Relaxed structures: SnGe7Se7Te

One point defect at a time was put into SnGe7Se7Te: Ge vacancy (site 3 of 7); Ge-on-Se antisite (site 2 of 7); Cu interstitial. The perfect cell has 32 atoms. Its lattice was held, and the atoms relaxed.

SnGe7Se7Te (Pm), relaxed in rVV10 (our DFT code):
{"group": "Pm", "cell": {"a": 9.008, "b": 4.037, "c": 11.559, "beta": 90.54}, "sites": [["Ge", "1a", 0.3201, 0, 0.3648], ["Ge", "1a", 0.4318, 0, 0.8787], ["Ge", "1a", 0.8154, 0, 0.3619], ["Ge", "1a", 0.9306, 0, 0.8778], ["Ge", "1b", 0.0664, 0.5, 0.1254], ["Ge", "1b", 0.5638, 0.5, 0.1303], ["Ge", "1b", 0.6853, 0.5, 0.645], ["Se", "1a", 0.2589, 0, 0.1439], ["Se", "1a", 0.4931, 0, 0.6568], ["Se", "1a", 0.7559, 0, 0.1405], ["Se", "1b", 0.0079, 0.5, 0.3459], ["Se", "1b", 0.241, 0.5, 0.8574], ["Se", "1b", 0.5122, 0.5, 0.3548], ["Se", "1b", 0.7373, 0.5, 0.8666], ["Sn", "1b", 0.2103, 0.5, 0.6141], ["Te", "1a", 0.9698, 0, 0.6361]]}

SnGe7Se7Te (Pm), relaxed in r2SCAN+rVV10 (our DFT code):
{"group": "Pm", "cell": {"a": 9.116, "b": 3.889, "c": 11.221, "beta": 90.35}, "sites": [["Ge", "1a", 0.3117, 0, 0.3662], ["Ge", "1a", 0.441, 0, 0.8808], ["Ge", "1a", 0.8102, 0, 0.3678], ["Ge", "1a", 0.9338, 0, 0.8817], ["Ge", "1b", 0.0596, 0.5, 0.1223], ["Ge", "1b", 0.5584, 0.5, 0.1262], ["Ge", "1b", 0.6935, 0.5, 0.6406], ["Se", "1a", 0.2446, 0, 0.1457], ["Se", "1a", 0.5079, 0, 0.6585], ["Se", "1a", 0.7433, 0, 0.1466], ["Se", "1b", 0.2577, 0.5, 0.8554], ["Se", "1b", 0.4961, 0.5, 0.3489], ["Se", "1b", 0.7479, 0.5, 0.8632], ["Se", "1b", 0.995, 0.5, 0.3435], ["Sn", "1b", 0.2159, 0.5, 0.6122], ["Te", "1a", 0.9834, 0, 0.6406]]}

SnGe7Se7Te (Pm), relaxed in LDA (CP2K):
{"group": "Pm", "cell": {"a": 8.538, "b": 3.906, "c": 11.01, "beta": 90.61}, "sites": [["Ge", "1a", 0.3123, 0, 0.3672], ["Ge", "1a", 0.4388, 0, 0.8837], ["Ge", "1a", 0.8096, 0, 0.3656], ["Ge", "1a", 0.9366, 0, 0.8852], ["Ge", "1b", 0.0589, 0.5, 0.1191], ["Ge", "1b", 0.5564, 0.5, 0.1258], ["Ge", "1b", 0.6931, 0.5, 0.642], ["Se", "1a", 0.2568, 0, 0.1403], ["Se", "1a", 0.4955, 0, 0.6555], ["Se", "1a", 0.7542, 0, 0.1386], ["Se", "1b", 0.0072, 0.5, 0.346], ["Se", "1b", 0.2424, 0.5, 0.8594], ["Se", "1b", 0.5105, 0.5, 0.356], ["Se", "1b", 0.7378, 0.5, 0.8692], ["Sn", "1b", 0.2184, 0.5, 0.6103], ["Te", "1a", 0.9714, 0, 0.6363]]}

A neutral Ge vacancy (site 3 of 7) in SnGe7Se7Te (Pm), 32-atom cell, relaxed in rVV10 (our DFT code) (doubtful: the result may have an error that comes from the set-up or the analysis):
31
Lattice="0 -8.0735 0 9.0081 0 -0.0447 -0.0521 4.0367 11.5593" pbc="T T T"
Se 7.534 -4.037 1.31
Se 3.023 -4.037 1.421
Se 7.501 0 1.361
Se 3.021 0 1.457
Ge 5.729 -6.055 1.63
Ge 1.264 -6.05 1.603
Ge 1.264 -2.024 1.603
Ge 5.729 -2.018 1.63
Se 0.923 -6.038 4.168
Se 5.728 -5.995 4.213
Ge 7.819 -4.037 4.223
Se 5.728 -2.079 4.213
Se 0.923 -2.036 4.168
Ge 8.262 0 4.193
Ge 3.96 -4.037 4.339
Se 3.759 -4.037 7.093
Te 8.049 -4.037 7.121
Se 3.676 0 7.114
Te 8.082 0 7.08
Sn 1.363 -2.029 7.221
Sn 1.363 2.029 7.221
Ge 5.536 -1.943 7.308
Ge 5.536 1.943 7.308
Se 5.674 -2.01 9.957
Se 5.674 2.01 9.957
Se 1.231 -2.019 10.051
Se 1.231 2.019 10.051
Ge 7.419 -4.037 10.194
Ge 3.007 0 10.239
Ge 7.442 0 10.199
Ge 2.987 -4.037 10.383

A neutral Ge vacancy (site 3 of 7) in SnGe7Se7Te (Pm), 32-atom cell, relaxed in LDA (CP2K) (doubtful: the result may have an error that comes from the set-up or the analysis):
31
Lattice="0 -7.8115 0 8.5382 0 -0.0473 -0.0555 3.9057 11.0102" pbc="T T T"
Se 7.266 -3.906 1.304
Se 7.24 0 1.327
Se 3.013 -3.906 1.373
Se 2.991 0 1.401
Ge 1.272 -5.851 1.476
Ge 5.474 -5.852 1.49
Ge 1.272 -1.961 1.476
Ge 5.474 -1.959 1.49
Se 0.826 -5.822 4.006
Se 5.351 -5.815 4.04
Ge 7.33 -3.906 4.004
Se 0.826 -1.989 4.006
Se 5.351 -1.997 4.04
Ge 7.739 0 3.98
Ge 3.613 -3.906 4.096
Se 3.383 -3.906 6.804
Te 7.432 -3.906 6.822
Sn 1.391 -1.957 6.831
Se 3.33 0 6.849
Te 7.458 0 6.794
Sn 1.391 1.957 6.831
Ge 5.407 -1.937 6.89
Ge 5.407 1.937 6.89
Se 5.335 -1.943 9.535
Se 5.335 1.943 9.535
Se 1.088 -1.952 9.62
Ge 2.901 0 9.634
Se 1.088 1.952 9.62
Ge 7.078 -3.906 9.698
Ge 7.097 0 9.702
Ge 2.856 -3.906 9.837

A neutral Ge-on-Se antisite (site 2 of 7) in SnGe7Se7Te (Pm), 32-atom cell, relaxed in rVV10 (our DFT code):
32
Lattice="0 -8.0735 0 9.0081 0 -0.0447 -0.0521 4.0367 11.5593" pbc="T T T"
Ge 0.695 -6.011 1.232
Ge 0.695 -2.063 1.232
Se 6.665 -4.037 1.547
Ge 4.99 -6.12 1.585
Se 2.41 -4.037 1.643
Ge 4.99 -1.953 1.585
Se 6.773 0 1.608
Ge 2.146 0 1.902
Se 0.099 -6.077 3.835
Se 0.099 -1.997 3.835
Ge 7.407 -4.037 4.043
Ge 7.392 0 4.126
Se 4.652 -6.025 4.17
Ge 2.827 -4.037 4.217
Se 4.652 -2.048 4.17
Ge 3.059 0 4.329
Sn 1.826 -1.997 7.055
Sn 1.826 1.997 7.055
Te 8.673 -4.037 7.257
Te 8.673 0 7.323
Ge 6.133 -2.011 7.458
Ge 6.133 2.011 7.458
Se 4.397 -4.037 7.591
Se 4.394 0 7.602
Se 2.127 -2.021 9.889
Se 2.127 2.021 9.889
Se 6.565 -2.036 10.019
Se 6.565 2.036 10.019
Ge 3.845 -4.037 10.126
Ge 8.32 -4.037 10.083
Ge 3.845 0 10.157
Ge 8.297 0 10.192

A neutral Ge-on-Se antisite (site 2 of 7) in SnGe7Se7Te (Pm), 32-atom cell, relaxed in r2SCAN+rVV10 (our DFT code):
32
Lattice="0 -7.7778 0 9.1161 0 -0.0283 -0.0335 3.8889 11.2206" pbc="T T T"
Ge 0.672 -5.803 1.196
Ge 0.672 -1.975 1.196
Ge 4.951 -5.901 1.53
Ge 4.951 -1.877 1.53
Se 2.326 -3.889 1.643
Se 6.606 -3.889 1.563
Se 6.696 0 1.62
Ge 2.126 0 1.85
Se 9.068 -5.845 3.661
Se 9.068 -1.933 3.661
Se 4.566 -5.811 4.029
Ge 7.405 -3.889 3.974
Se 4.566 -1.967 4.029
Ge 2.801 -3.889 4.144
Ge 7.413 0 4.055
Ge 3 0 4.187
Sn 1.916 -1.915 6.844
Sn 1.916 1.915 6.844
Te 8.932 -3.889 7.103
Ge 6.307 -1.936 7.196
Te 8.91 0 7.15
Ge 6.307 1.936 7.196
Se 4.6 -3.889 7.355
Se 4.611 0 7.415
Se 2.33 -1.948 9.584
Se 2.33 1.948 9.584
Se 6.771 -1.963 9.689
Se 6.771 1.963 9.689
Ge 4.02 -3.889 9.829
Ge 8.48 -3.889 9.846
Ge 4 0 9.895
Ge 8.466 0 9.932

A neutral Ge-on-Se antisite (site 2 of 7) in SnGe7Se7Te (Pm), 32-atom cell, relaxed in LDA (CP2K):
32
Lattice="0 -7.8115 0 8.5382 0 -0.0473 -0.0555 3.9057 11.0102" pbc="T T T"
Ge 0.757 -5.854 1.028
Ge 0.757 -1.958 1.028
Ge 4.713 -5.997 1.452
Se 2.354 -3.906 1.488
Se 6.304 -3.906 1.477
Ge 4.713 -1.815 1.452
Ge 2.338 0 1.523
Se 6.472 0 1.508
Se 0.18 -5.866 3.611
Se 0.18 -1.945 3.611
Ge 7.095 -3.906 3.939
Se 4.451 -5.836 3.977
Ge 2.689 -3.906 4.036
Se 4.451 -1.976 3.977
Ge 2.847 0 4.018
Ge 7.091 0 4.052
Sn 1.699 -1.919 6.554
Sn 1.699 1.919 6.554
Te 8.17 -3.906 6.949
Te 8.172 0 6.972
Ge 5.833 -1.946 7.126
Ge 5.833 1.946 7.126
Se 4.132 0 7.172
Se 4.146 -3.906 7.268
Se 1.96 -1.931 9.356
Se 1.96 1.931 9.356
Se 6.06 -2.003 9.642
Se 6.06 2.003 9.642
Ge 3.512 -3.906 9.74
Ge 3.647 0 9.662
Ge 7.768 -3.906 9.808
Ge 7.677 0 10.303

A neutral Cu interstitial in SnGe7Se7Te (Pm), 32-atom cell, relaxed in rVV10 (our DFT code):
33
Lattice="0 -8.0735 0 9.0081 0 -0.0447 -0.0521 4.0367 11.5593" pbc="T T T"
Ge 0.615 -5.981 1.402
Ge 4.916 -5.899 1.441
Ge 5.05 -1.965 1.443
Ge 0.156 -1.554 1.515
Se 2.519 -4.189 1.603
Se 6.729 -4.005 1.579
Se 2.243 0.021 1.637
Se 6.864 -0.017 1.588
Se 4.593 -6.05 4.046
Se 0.023 -6.016 3.971
Se 0.037 -2.037 4.019
Se 4.583 -1.978 4.042
Ge 7.265 -4.029 4.14
Ge 2.845 -3.953 4.203
Ge 2.836 0.034 4.179
Ge 7.294 0.058 4.19
Sn 1.929 2.013 6.873
Sn 1.986 -2.011 7.049
Te 8.808 -4.023 7.279
Ge 6.252 -2.031 7.307
Te 8.796 0.007 7.267
Ge 6.238 2.041 7.29
Se 4.519 0 7.445
Se 4.496 -4.026 7.55
Se 2.36 2.032 9.733
Se 2.266 -2.007 9.852
Se 6.672 -2.024 9.916
Se 6.641 2.039 9.881
Ge 8.443 -4.031 10.047
Ge 4.059 -0.009 10.006
Ge 8.315 0.045 10.015
Ge 4.007 -3.965 10.149
Cu 1.074 0.943 11.476

A neutral Cu interstitial in SnGe7Se7Te (Pm), 32-atom cell, relaxed in r2SCAN+rVV10 (our DFT code):
33
Lattice="0 -7.7778 0 9.1161 0 -0.0283 -0.0335 3.8889 11.2206" pbc="T T T"
Ge 0.624 -5.743 1.344
Ge 4.972 -5.716 1.388
Ge 5.077 -1.886 1.395
Ge 0.131 -1.455 1.406
Se 2.487 -4.024 1.561
Se 6.722 -3.852 1.599
Se 2.188 0.018 1.616
Se 6.846 0 1.592
Se 9.067 -5.786 3.801
Se 9.063 -1.952 3.825
Se 4.549 -5.838 3.904
Se 4.541 -1.905 3.901
Ge 7.34 -3.881 4.073
Ge 2.851 -3.838 4.081
Ge 2.833 0.021 4.084
Ge 7.374 0.046 4.103
Sn 1.992 1.946 6.698
Sn 2.041 -1.936 6.817
Te 9.012 -3.87 7.125
Ge 6.393 -1.944 7.091
Te 8.985 0.011 7.058
Ge 6.369 1.968 7.064
Se 4.664 -3.87 7.341
Se 4.689 0.002 7.273
Se 2.414 -1.933 9.547
Se 2.48 1.925 9.469
Se 6.858 -1.931 9.626
Se 6.812 1.966 9.584
Ge 8.463 0.051 9.709
Ge 8.564 -3.89 9.818
Ge 4.159 -0.029 9.769
Ge 4.099 -3.843 9.855
Cu 1.07 0.89 11.117

A neutral Cu interstitial in SnGe7Se7Te (Pm), 32-atom cell, relaxed in LDA (CP2K):
33
Lattice="0 -7.8115 0 8.5382 0 -0.0473 -0.0555 3.9057 11.0102" pbc="T T T"
Ge 0.528 -5.794 1.289
Ge 4.597 -5.696 1.276
Ge 4.754 -1.925 1.272
Ge 0.113 -1.541 1.428
Se 6.383 -3.893 1.476
Se 2.11 0.009 1.541
Se 6.512 -0.026 1.485
Se 2.397 -4.069 1.578
Se 4.38 -5.885 3.834
Se 0.002 -5.831 3.801
Se 4.36 -1.914 3.832
Se 0.033 -1.991 3.859
Ge 6.828 -3.907 4.004
Ge 2.652 0.02 4.022
Ge 6.845 0.054 4.05
Ge 2.685 -3.824 4.111
Sn 1.888 1.957 6.502
Sn 1.939 -1.932 6.694
Ge 5.965 -1.959 6.825
Ge 5.961 1.996 6.837
Te 8.337 0.013 6.93
Te 8.352 -3.889 6.962
Se 4.288 0.009 7.062
Se 4.269 -3.886 7.15
Se 2.249 2.006 9.283
Se 6.291 -1.963 9.417
Se 2.147 -1.919 9.428
Se 6.251 1.994 9.399
Ge 3.89 0.04 9.578
Ge 7.826 0.038 9.586
Ge 8.031 -3.879 9.67
Ge 3.852 -3.811 9.722
Cu 1.024 0.859 10.929
